Relaxed structures: BiSbV2O8

In BiSbV2O8, every Bi atom was replaced by Sc, As, Y or In. Each began in the structure of BiSbV2O8, and the atoms and the lattice relaxed within its symmetry.

BiSbV2O8 (P2), relaxed in HSE06 (our DFT code):
{"group": "P2", "cell": {"a": 5.343, "b": 5.871, "c": 6.682, "beta": 97.31}, "sites": [["Bi", "1d", 0.5, 0.5025, 0.5], ["O", "2e", 0.1168, 0.075, 0.6974], ["O", "2e", 0.2253, 0.7469, 0.4085], ["O", "2e", 0.27, 0.2401, 0.0952], ["O", "2e", 0.3774, 0.5667, 0.8097], ["Sb", "1a", 0, 0.0201, 0], ["V", "1b", 0, 0.9122, 0.5], ["V", "1c", 0.5, 0.4038, 0]]}

BiSbV2O8 (P2), relaxed in LDA (CP2K):
{"group": "P2", "cell": {"a": 5.146, "b": 5.395, "c": 6.341, "beta": 99.45}, "sites": [["Bi", "1d", 0.5, 0.4629, 0.5], ["O", "2e", 0.1553, 0.0904, 0.7014], ["O", "2e", 0.2127, 0.7403, 0.3739], ["O", "2e", 0.2824, 0.241, 0.129], ["O", "2e", 0.3424, 0.589, 0.8046], ["Sb", "1a", 0, 0.9924, 0], ["V", "1b", 0, 0.9091, 0.5], ["V", "1c", 0.5, 0.4104, 0]]}

ScSbV2O8 (P2), relaxed in PBEsol (our DFT code):
{"group": "P2", "cell": {"a": 5.435, "b": 6.712, "c": 6.373, "beta": 93.63}, "sites": [["O", "2e", 0.1266, 0.0714, 0.6948], ["O", "2e", 0.2238, 0.781, 0.3964], ["O", "2e", 0.2618, 0.2227, 0.0787], ["O", "2e", 0.4157, 0.5071, 0.7832], ["Sb", "1a", 0, 0.0225, 0], ["Sc", "1d", 0.5, 0.6144, 0.5], ["V", "1b", 0, 0.9262, 0.5], ["V", "1c", 0.5, 0.3683, 0]]}

ScSbV2O8 (P2), relaxed in r2SCAN (our DFT code):
{"group": "P2", "cell": {"a": 5.439, "b": 6.622, "c": 6.41, "beta": 93.45}, "sites": [["O", "2e", 0.1229, 0.0756, 0.6961], ["O", "2e", 0.2245, 0.7816, 0.3999], ["O", "2e", 0.2619, 0.2195, 0.0796], ["O", "2e", 0.414, 0.5076, 0.7857], ["Sb", "1a", 0, 0.0199, 0], ["Sc", "1d", 0.5, 0.6107, 0.5], ["V", "1b", 0, 0.9298, 0.5], ["V", "1c", 0.5, 0.3671, 0]]}

SbAsV2O8 (P2), unstable to distortion according to a learned potential, relaxed in PBEsol (our DFT code):
{"group": "P2", "cell": {"a": 5.182, "b": 5.847, "c": 6.473, "beta": 98.34}, "sites": [["As", "1d", 0.5, 0.5422, 0.5], ["O", "2e", 0.1283, 0.0644, 0.6984], ["O", "2e", 0.2415, 0.7372, 0.4002], ["O", "2e", 0.269, 0.2427, 0.0978], ["O", "2e", 0.3768, 0.5733, 0.792], ["Sb", "1a", 0, 0.0102, 0], ["V", "1b", 0, 0.8978, 0.5], ["V", "1c", 0.5, 0.4107, 0]]}

SbAsV2O8 (P2), unstable to distortion according to a learned potential, relaxed in r2SCAN (our DFT code):
{"group": "P2", "cell": {"a": 5.194, "b": 5.779, "c": 6.533, "beta": 97.99}, "sites": [["As", "1d", 0.5, 0.5399, 0.5], ["O", "2e", 0.1214, 0.0673, 0.698], ["O", "2e", 0.2444, 0.7354, 0.4063], ["O", "2e", 0.2673, 0.2402, 0.0936], ["O", "2e", 0.3815, 0.5755, 0.7936], ["Sb", "1a", 0, 0.0075, 0], ["V", "1b", 0, 0.9, 0.5], ["V", "1c", 0.5, 0.4118, 0]]}

SbAsV2O8 (P2), unstable to distortion according to a learned potential, relaxed in LDA (CP2K):
{"group": "P2", "cell": {"a": 5.039, "b": 5.596, "c": 6.279, "beta": 100.37}, "sites": [["As", "1d", 0.5, 0.5307, 0.5], ["O", "2e", 0.1504, 0.0709, 0.7013], ["O", "2e", 0.2354, 0.7375, 0.3808], ["O", "2e", 0.2766, 0.2433, 0.1168], ["O", "2e", 0.3538, 0.5797, 0.7867], ["Sb", "1a", 0, 0.9948, 0], ["V", "1b", 0, 0.8968, 0.5], ["V", "1c", 0.5, 0.4109, 0]]}

YSbV2O8 (P2), relaxed in PBEsol (our DFT code):
{"group": "P2", "cell": {"a": 5.284, "b": 5.994, "c": 6.073, "beta": 114.9}, "sites": [["O", "2e", 0.1964, 0.0796, 0.7503], ["O", "2e", 0.2021, 0.7795, 0.3865], ["O", "2e", 0.2895, 0.2694, 0.1717], ["O", "2e", 0.3093, 0.5236, 0.7777], ["Sb", "1a", 0, 0.0249, 0], ["V", "1b", 0, 0.9168, 0.5], ["V", "1c", 0.5, 0.3528, 0], ["Y", "1d", 0.5, 0.4972, 0.5]]}

YSbV2O8 (P2), relaxed in r2SCAN (our DFT code):
{"group": "P2", "cell": {"a": 5.265, "b": 5.964, "c": 6.139, "beta": 113.55}, "sites": [["O", "2e", 0.1887, 0.0825, 0.7458], ["O", "2e", 0.2049, 0.7762, 0.3929], ["O", "2e", 0.2867, 0.2659, 0.1682], ["O", "2e", 0.3141, 0.5272, 0.7839], ["Sb", "1a", 0, 0.025, 0], ["V", "1b", 0, 0.9185, 0.5], ["V", "1c", 0.5, 0.3564, 0], ["Y", "1d", 0.5, 0.4926, 0.5]]}

YSbV2O8 (P2), relaxed in LDA (CP2K):
{"group": "P2", "cell": {"a": 5.215, "b": 5.741, "c": 6.051, "beta": 114.02}, "sites": [["O", "2e", 0.1971, 0.0803, 0.7452], ["O", "2e", 0.2047, 0.7756, 0.3778], ["O", "2e", 0.2904, 0.2687, 0.1685], ["O", "2e", 0.3101, 0.5401, 0.7786], ["Sb", "1a", 0, 0.0079, 0], ["V", "1b", 0, 0.91, 0.5], ["V", "1c", 0.5, 0.3618, 0], ["Y", "1d", 0.5, 0.4868, 0.5]]}

InSbV2O8 (P2), relaxed in PBEsol (our DFT code):
{"group": "P2", "cell": {"a": 5.434, "b": 6.689, "c": 6.306, "beta": 93.11}, "sites": [["In", "1d", 0.5, 0.6207, 0.5], ["O", "2e", 0.14, 0.0704, 0.6934], ["O", "2e", 0.2099, 0.7836, 0.3737], ["O", "2e", 0.2631, 0.2206, 0.0849], ["O", "2e", 0.4036, 0.5062, 0.7857], ["Sb", "1a", 0, 0.0203, 0], ["V", "1b", 0, 0.9284, 0.5], ["V", "1c", 0.5, 0.365, 0]]}

InSbV2O8 (P2), relaxed in r2SCAN (our DFT code):
{"group": "P2", "cell": {"a": 5.442, "b": 6.596, "c": 6.351, "beta": 92.71}, "sites": [["In", "1d", 0.5, 0.6158, 0.5], ["O", "2e", 0.1352, 0.0748, 0.6947], ["O", "2e", 0.212, 0.7836, 0.3795], ["O", "2e", 0.2628, 0.2177, 0.0849], ["O", "2e", 0.4042, 0.5071, 0.7878], ["Sb", "1a", 0, 0.0179, 0], ["V", "1b", 0, 0.9318, 0.5], ["V", "1c", 0.5, 0.3642, 0]]}

InSbV2O8 (P2), relaxed in LDA (CP2K):
{"group": "P2", "cell": {"a": 5.304, "b": 6.25, "c": 6.187, "beta": 93.91}, "sites": [["In", "1d", 0.5, 0.612, 0.5], ["O", "2e", 0.1599, 0.0753, 0.6948], ["O", "2e", 0.2003, 0.7773, 0.3574], ["O", "2e", 0.2692, 0.2177, 0.1057], ["O", "2e", 0.3759, 0.5212, 0.7906], ["Sb", "1a", 0, 0.0023, 0], ["V", "1b", 0, 0.9306, 0.5], ["V", "1c", 0.5, 0.368, 0]]}

InSbV2O8 (P2), held on the lattice of BiSbV2O8, relaxed in HSE06 (our DFT code):
{"group": "P2", "cell": {"a": 5.344, "b": 5.869, "c": 6.682, "beta": 97.32}, "sites": [["In", "1d", 0.5, 0.5788, 0.5], ["O", "2e", 0.1311, 0.0819, 0.7011], ["O", "2e", 0.2023, 0.7637, 0.3868], ["O", "2e", 0.2681, 0.2204, 0.0857], ["O", "2e", 0.3992, 0.5365, 0.7928], ["Sb", "1a", 0, 0.9995, 0], ["V", "1b", 0, 0.9308, 0.5], ["V", "1c", 0.5, 0.3816, 0]]}

InSbV2O8 (P2), held on the lattice of BiSbV2O8, relaxed in PBEsol (our DFT code):
{"group": "P2", "cell": {"a": 5.239, "b": 5.626, "c": 6.46, "beta": 99.14}, "sites": [["In", "1d", 0.5, 0.5671, 0.5], ["O", "2e", 0.1587, 0.0848, 0.7036], ["O", "2e", 0.1913, 0.7554, 0.3627], ["O", "2e", 0.2723, 0.2227, 0.109], ["O", "2e", 0.3713, 0.5545, 0.792], ["Sb", "1a", 0, 0.9856, 0], ["V", "1b", 0, 0.9256, 0.5], ["V", "1c", 0.5, 0.3831, 0]]}

InSbV2O8 (P2), held on the lattice of BiSbV2O8, relaxed in r2SCAN (our DFT code):
{"group": "P2", "cell": {"a": 5.267, "b": 5.633, "c": 6.562, "beta": 98.35}, "sites": [["In", "1d", 0.5, 0.5619, 0.5], ["O", "2e", 0.1498, 0.0858, 0.7025], ["O", "2e", 0.1962, 0.754, 0.3727], ["O", "2e", 0.2699, 0.2225, 0.1031], ["O", "2e", 0.3792, 0.5535, 0.7936], ["Sb", "1a", 0, 0.9898, 0], ["V", "1b", 0, 0.9267, 0.5], ["V", "1c", 0.5, 0.3858, 0]]}

InSbV2O8 (P2), held on the lattice of BiSbV2O8, relaxed in LDA (CP2K):
{"group": "P2", "cell": {"a": 5.146, "b": 5.395, "c": 6.341, "beta": 99.47}, "sites": [["In", "1d", 0.5, 0.5385, 0.5], ["O", "2e", 0.1693, 0.0899, 0.7026], ["O", "2e", 0.1907, 0.7457, 0.3581], ["O", "2e", 0.2756, 0.2288, 0.1247], ["O", "2e", 0.3584, 0.5703, 0.7946], ["Sb", "1a", 0, 0.9772, 0], ["V", "1b", 0, 0.9215, 0.5], ["V", "1c", 0.5, 0.3895, 0]]}
